Relaxed structures: W3MoGe2Si6

In W3MoGe2Si6, one Si atom in 18 (next to 3 Mo, 5 Si and 2 W) was replaced by Al, Ga or As. All runs used one cell of 36 atoms, in which the atoms and the lattice relaxed.

W3MoGe2Si6 (C2/m), relaxed in PBEsol:
{"group": "C2/m", "cell": {"a": 8.537, "b": 3.226, "c": 12.504, "beta": 107.05}, "sites": [["Ge", "4i", 0.2487, 0, 0.9132], ["Mo", "2d", 0, 0.5, 0.5], ["Si", "4i", 0.0007, 0, 0.3367], ["Si", "4i", 0.0057, 0.5, 0.1706], ["Si", "4i", 0.248, 0, 0.5822], ["W", "2a", 0, 0, 0], ["W", "4i", 0.2487, 0.5, 0.7453]]}

W3MoGe2Si6 (C2/m), relaxed in r2SCAN+D3(BJ)-ATM:
{"group": "C2/m", "cell": {"a": 8.51, "b": 3.227, "c": 12.492, "beta": 106.84}, "sites": [["Ge", "4i", 0.2489, 0, 0.9131], ["Mo", "2d", 0, 0.5, 0.5], ["Si", "4i", 0.0005, 0, 0.3367], ["Si", "4i", 0.0061, 0.5, 0.1706], ["Si", "4i", 0.2478, 0, 0.5823], ["W", "2a", 0, 0, 0], ["W", "4i", 0.2487, 0.5, 0.7453]]}

Al substituting for Si (next to 3 Mo, 5 Si and 2 W) in W3MoGe2Si6 (C2/m), 1 in 18, relaxed in r2SCAN:
36
Lattice="4.2825 -4.8519 -0.0127 4.2825 4.8519 -0.0127 -3.6286 0 12.0201" pbc="T T T"
Ge 1.843 -1.613 1.042
Ge 6.125 0 1.025
Ge 1.843 1.613 1.042
Si 3.717 -3.238 2.042
Si 3.717 3.238 2.042
Si 3.73 0 2.063
W 5.529 -1.642 3.004
W 5.529 1.642 3.004
W 1.218 0 3.055
Si 3.065 -1.612 4.04
Si 7.326 0 4.036
Si 3.065 1.612 4.04
Si 0.644 -1.638 5.012
Al 4.907 0 5.019
Si 0.644 1.638 5.012
Mo 2.497 -3.214 6.013
Mo 2.434 0 6.01
Mo 2.497 3.214 6.013
Si 4.282 -1.619 6.98
Si 0.01 0 6.988
Si 4.282 1.619 6.98
Si 6.147 0 7.921
Si 1.867 -1.616 7.96
Si 1.867 1.616 7.96
W -0.576 -1.617 8.96
W 3.706 0 8.952
W -0.576 1.617 8.96
Si 1.219 -3.235 9.952
Si 1.219 0 9.954
Si 1.219 3.235 9.952
Ge 3.099 -1.619 10.955
Ge -1.184 0 10.963
Ge 3.099 1.619 10.955
W 0.654 -1.613 12.001
W -3.625 0 12.014
W 0.654 1.613 12.001

Al substituting for Si (next to 3 Mo, 5 Si and 2 W) in W3MoGe2Si6 (C2/m), 1 in 18, relaxed in PBEsol:
36
Lattice="4.2824 -4.8348 -0.0188 4.2824 4.8348 -0.0188 -3.6455 0 11.9921" pbc="T T T"
Ge 1.843 -1.607 1.034
Ge 6.125 0 1.011
Ge 1.843 1.607 1.034
Si 3.711 -3.227 2.03
Si 3.723 0 2.048
Si 3.711 3.227 2.03
W 5.524 -1.636 2.988
W 1.214 0 3.045
W 5.524 1.636 2.988
Si 3.061 -1.608 4.023
Si 7.32 0 4.015
Si 3.061 1.608 4.023
Si 0.635 -1.63 5
Al 4.899 0 4.999
Si 0.635 1.63 5
Mo 2.488 -3.202 5.993
Mo 2.426 0 5.989
Mo 2.488 3.202 5.993
Si 4.275 -1.613 6.954
Si 0.002 0 6.966
Si 4.275 1.613 6.954
Si 1.854 -1.61 7.936
Si 6.135 0 7.893
Si 1.854 1.61 7.936
W -0.589 -1.611 8.935
W 3.693 0 8.922
W -0.589 1.611 8.935
Si 1.208 -3.224 9.924
Si 1.208 0 9.926
Si 1.208 3.224 9.924
Ge 3.082 -1.614 10.923
Ge -1.201 0 10.937
Ge 3.082 1.614 10.923
W 0.637 -1.608 11.968
W -3.641 0 11.986
W 0.637 1.608 11.968

Al substituting for Si (next to 3 Mo, 5 Si and 2 W) in W3MoGe2Si6 (C2/m), 1 in 18, relaxed in r2SCAN+D3(BJ)-ATM:
36
Lattice="4.2709 -4.8359 -0.0137 4.2709 4.8359 -0.0137 -3.6216 0 11.9829" pbc="T T T"
Ge 1.839 -1.608 1.038
Ge 6.109 0 1.02
Ge 1.839 1.608 1.038
Si 3.706 -3.228 2.035
Si 3.706 3.228 2.035
Si 3.718 0 2.056
W 5.514 -1.636 2.993
W 1.215 0 3.045
W 5.514 1.636 2.993
Si 3.058 -1.607 4.026
Si 7.307 0 4.021
Si 3.058 1.607 4.026
Si 0.64 -1.632 4.997
Al 4.893 0 5.003
Si 0.64 1.632 4.997
Mo 2.488 -3.204 5.993
Mo 2.426 0 5.99
Mo 2.488 3.204 5.993
Si 4.27 -1.613 6.956
Si 0.009 0 6.964
Si 4.27 1.613 6.956
Si 1.858 -1.61 7.935
Si 6.127 0 7.895
Si 1.858 1.61 7.935
W -0.577 -1.611 8.931
W 3.693 0 8.923
W -0.577 1.611 8.931
Si 1.214 -3.225 9.92
Si 1.214 0 9.922
Si 1.214 3.225 9.92
Ge 3.087 -1.614 10.919
Ge -1.184 0 10.929
Ge 3.087 1.614 10.919
W 0.65 -1.608 11.963
W -3.618 0 11.977
W 0.65 1.608 11.963

Ga substituting for Si (next to 3 Mo, 5 Si and 2 W) in W3MoGe2Si6 (C2/m), 1 in 18, relaxed in r2SCAN:
36
Lattice="4.2826 -4.8536 -0.0122 4.2826 4.8536 -0.0122 -3.6272 0 12.0216" pbc="T T T"
Ge 1.843 -1.615 1.042
Ge 6.124 0 1.027
Ge 1.843 1.615 1.042
Si 3.717 -3.239 2.041
Si 3.717 3.239 2.041
Si 3.728 0 2.056
W 5.525 -1.642 3.004
W 5.525 1.642 3.004
W 1.223 0 3.054
Si 3.06 -1.62 4.036
Si 7.334 0 4.034
Si 3.06 1.62 4.036
Si 0.645 -1.633 5.015
Ga 4.902 0 5.021
Si 0.645 1.633 5.015
Mo 2.499 -3.213 6.015
Mo 2.429 0 6.014
Mo 2.499 3.213 6.015
Si 4.287 -1.624 6.986
Si 0.011 0 6.99
Si 4.287 1.624 6.986
Si 6.153 0 7.931
Si 1.87 -1.616 7.961
Si 1.87 1.616 7.961
W -0.574 -1.617 8.963
W 3.709 0 8.95
W -0.574 1.617 8.963
Si 1.22 -3.237 9.954
Si 1.221 0 9.956
Si 1.22 3.237 9.954
Ge 3.101 -1.62 10.956
Ge -1.182 0 10.966
Ge 3.101 1.62 10.956
W 0.656 -1.614 12.002
W -3.624 0 12.016
W 0.656 1.614 12.002

Ga substituting for Si (next to 3 Mo, 5 Si and 2 W) in W3MoGe2Si6 (C2/m), 1 in 18, relaxed in PBEsol:
36
Lattice="4.2825 -4.836 -0.0185 4.2825 4.836 -0.0185 -3.6447 0 11.9918" pbc="T T T"
Ge 1.843 -1.608 1.033
Ge 6.124 0 1.013
Ge 1.843 1.608 1.033
Si 3.711 -3.227 2.029
Si 3.722 0 2.043
Si 3.711 3.227 2.029
W 5.521 -1.636 2.989
W 1.219 0 3.044
W 5.521 1.636 2.989
Si 3.057 -1.614 4.02
Si 7.328 0 4.012
Si 3.057 1.614 4.02
Si 0.636 -1.626 5.001
Ga 4.896 0 4.999
Si 0.636 1.626 5.001
Mo 2.489 -3.201 5.994
Mo 2.42 0 5.993
Mo 2.489 3.201 5.994
Si 4.279 -1.616 6.957
Si 0.002 0 6.967
Si 4.279 1.616 6.957
Si 1.856 -1.61 7.935
Si 6.14 0 7.9
Si 1.856 1.61 7.935
W -0.588 -1.611 8.938
W 3.695 0 8.918
W -0.588 1.611 8.938
Si 1.209 -3.225 9.924
Si 1.209 0 9.926
Si 1.209 3.225 9.924
Ge 3.083 -1.614 10.922
Ge -1.2 0 10.938
Ge 3.083 1.614 10.922
W 0.639 -1.609 11.967
W -3.641 0 11.987
W 0.639 1.609 11.967

Ga substituting for Si (next to 3 Mo, 5 Si and 2 W) in W3MoGe2Si6 (C2/m), 1 in 18, relaxed in r2SCAN+D3(BJ)-ATM:
36
Lattice="4.271 -4.8377 -0.0131 4.271 4.8377 -0.0131 -3.6201 0 11.9844" pbc="T T T"
Ge 1.839 -1.609 1.038
Ge 6.108 0 1.023
Ge 1.839 1.609 1.038
Si 3.706 -3.229 2.034
Si 3.716 0 2.05
Si 3.706 3.229 2.034
W 5.51 -1.636 2.994
W 1.22 0 3.044
W 5.51 1.636 2.994
Si 3.052 -1.615 4.023
Si 7.315 0 4.019
Si 3.052 1.615 4.023
Si 0.641 -1.627 5
Ga 4.888 0 5.004
Si 0.641 1.627 5
Mo 2.49 -3.202 5.996
Mo 2.421 0 5.995
Mo 2.49 3.202 5.996
Si 4.275 -1.618 6.962
Si 0.01 0 6.966
Si 4.275 1.618 6.962
Si 1.861 -1.61 7.935
Si 6.134 0 7.904
Si 1.861 1.61 7.935
W -0.575 -1.612 8.935
W 3.696 0 8.921
W -0.575 1.612 8.935
Si 1.216 -3.226 9.922
Si 1.216 0 9.923
Si 1.216 3.226 9.922
Ge 3.089 -1.614 10.921
Ge -1.183 0 10.931
Ge 3.089 1.614 10.921
W 0.652 -1.609 11.964
W -3.617 0 11.979
W 0.652 1.609 11.964

As substituting for Si (next to 3 Mo, 5 Si and 2 W) in W3MoGe2Si6 (C2/m), 1 in 18, relaxed in r2SCAN:
36
Lattice="4.2741 -4.8706 -0.0051 4.2741 4.8706 -0.0051 -3.5999 0 12.0231" pbc="T T T"
W 4.275 -1.623 -0.006
W 8.547 0 -0.011
W 4.275 1.623 -0.006
Ge 1.829 -1.624 1.033
Ge 6.102 0 1.033
Ge 1.829 1.624 1.033
Si 3.713 -3.245 2.028
Si 3.704 0 2.021
Si 3.713 3.245 2.028
W 5.497 -1.62 3.054
W 1.238 0 3.054
W 5.497 1.62 3.054
Si 3.027 -1.66 4.014
Si -1.158 0 4.022
Si 3.027 1.66 4.014
Si 0.657 -1.613 5.024
As 4.922 0 5.014
Si 0.657 1.613 5.024
Mo 2.479 -3.247 6.006
Mo 2.466 0 6.012
Mo 2.479 3.247 6.006
Si 4.295 -1.661 7.042
Si 0.026 0 7.007
Si 4.295 1.661 7.042
Si 1.888 -1.617 7.975
Si -2.378 0 7.996
Si 1.888 1.617 7.975
W 3.722 0 8.947
W -0.555 -1.619 8.965
W -0.555 1.619 8.965
Si 1.237 -3.247 9.974
Si 1.238 0 9.972
Si 1.237 3.247 9.974
Ge 3.118 -1.623 10.969
Ge -1.156 0 10.981
Ge 3.118 1.623 10.969

As substituting for Si (next to 3 Mo, 5 Si and 2 W) in W3MoGe2Si6 (C2/m), 1 in 18, relaxed in PBEsol:
36
Lattice="4.2774 -4.8493 -0.0146 4.2774 4.8493 -0.0146 -3.6295 0 11.9932" pbc="T T T"
W 4.278 -1.616 -0.015
W -0.001 0 -0.001
W 4.278 1.616 -0.015
Ge 1.832 -1.617 1.024
Ge 6.109 0 1.013
Ge 1.832 1.617 1.024
Si 3.708 -3.231 2.014
Si 3.699 0 2.01
Si 3.708 3.231 2.014
W 5.494 -1.613 3.031
W 1.23 0 3.043
W 5.494 1.613 3.031
Si 3.026 -1.65 3.996
Si -1.17 0 4.013
Si 3.026 1.65 3.996
Si 0.642 -1.609 5.009
As 4.911 0 4.991
Si 0.642 1.609 5.009
Mo 2.467 -3.232 5.982
Mo 2.456 0 5.986
Mo 2.467 3.232 5.982
Si 4.285 -1.651 7.004
Si 0.014 0 6.981
Si 4.285 1.651 7.004
Si 1.869 -1.611 7.947
Si 1.869 1.611 7.947
Si -2.403 0 7.975
W -0.574 -1.612 8.938
W 3.706 0 8.911
W -0.574 1.612 8.938
Si 1.22 -3.233 9.939
Si 1.22 0 9.938
Si 1.22 3.233 9.939
Ge 3.093 -1.616 10.93
Ge 3.093 1.616 10.93
Ge -1.185 0 10.951

As substituting for Si (next to 3 Mo, 5 Si and 2 W) in W3MoGe2Si6 (C2/m), 1 in 18, relaxed in r2SCAN+D3(BJ)-ATM:
36
Lattice="4.2623 -4.855 -0.0061 4.2623 4.855 -0.0061 -3.5929 0 11.9848" pbc="T T T"
W 4.263 -1.618 -0.007
W 8.524 0 -0.013
W 4.263 1.618 -0.007
Ge 1.825 -1.619 1.029
Ge 6.086 0 1.028
Ge 1.825 1.619 1.029
Si 3.701 -3.235 2.021
Si 3.692 0 2.014
Si 3.701 3.235 2.021
W 5.481 -1.615 3.043
W 1.234 0 3.044
W 5.481 1.615 3.043
Si 3.019 -1.654 4
Si -1.155 0 4.01
Si 3.019 1.654 4
Si 0.653 -1.608 5.008
As 4.906 0 4.998
Si 0.653 1.608 5.008
Mo 2.47 -3.236 5.986
Mo 2.458 0 5.991
Mo 2.47 3.236 5.986
Si 4.283 -1.655 7.017
Si 0.025 0 6.983
Si 4.283 1.655 7.017
Si 1.88 -1.612 7.949
Si 1.88 1.612 7.949
Si -2.375 0 7.971
W -0.556 -1.614 8.936
W 3.709 0 8.917
W -0.556 1.614 8.936
Si 1.232 -3.237 9.94
Si 1.233 0 9.939
Si 1.232 3.237 9.94
Ge 3.106 -1.618 10.933
Ge -1.157 0 10.945
Ge 3.106 1.618 10.933
